Computed properties of Ge5Si (C2/m)

The starting structure is that of Ge (Fd-3m), with 1/6 of the Ge replaced by Si in one ordered arrangement.

Method
Our DFT code relaxed the cell in HSE06, with our DFT code's soft PAW datasets, plane waves to 420 eV, Gaussian smearing of 0.02 eV. A copy was also relaxed with r2SCAN (our DFT code) and the machine-learned potential PET-OMAD-S.

Computing times, on virtual CPUs of a shared AMD EPYC server
Method | k-points | One run
HSE06 (our DFT code) | 6×6×2 | 53 s on 4 CPUs
r2SCAN (our DFT code) | 6×6×2 | 76 s on 1 CPU
mBEEF (VASP) | 6×6×2 | not given
GLLB-SC (GPAW) | 6×6×2 | not given
HSEsol (our DFT code) | 4×4×1 | 54 s on 1 CPU
PET-OMAD-S | n/a | under 1 s on 1 CPU
One run is the wall time to compute the 12-atom cell from scratch, at fixed geometry with those k-points, plus any analysis of its bands, orbitals and charges, which differs between methods.

Structure
The crystal is monoclinic (C2/m). Its primitive cell in extended XYZ format, in Å:
12
Lattice="6.6116 -1.9958 0.0027 6.6116 1.9958 0.0027 -4.8043 0 10.1895" pbc="T T T"
Si 0.009 0 2.334
Si 8.41 0 7.861
Ge 7.225 0 5.757
Ge 1.194 0 4.437
Ge 3.619 0 4.026
Ge 10.865 0 2.759
Ge 7.201 0 1.092
Ge 9.622 0 0.648
Ge -1.203 0 9.547
Ge 1.218 0 9.103
Ge -2.447 0 7.436
Ge 4.8 0 6.169

Stability
At 0 K, PBEsol in our DFT code finds no imaginary vibration at the zone centre.

Properties
Property | Method and value
Band gap (eV) | HSE06 gives 0.91, r2SCAN gives 0.59
Formation energy (eV/atom) | HSE06 gives 0.012, r2SCAN gives 0.009, PET-OMAD-S gives 0.007
Volume per atom (Å³) | HSE06 gives 22.41, r2SCAN gives 22.30, PET-OMAD-S gives 22.23
Bulk modulus (GPa) | PET-OMAD-S gives 68

In HSE06 the gap is direct. LDA in the program VASP disagrees on the band gap, giving 0.16 eV. PBEsol in our DFT code disagrees on the band gap, giving 0.22 eV.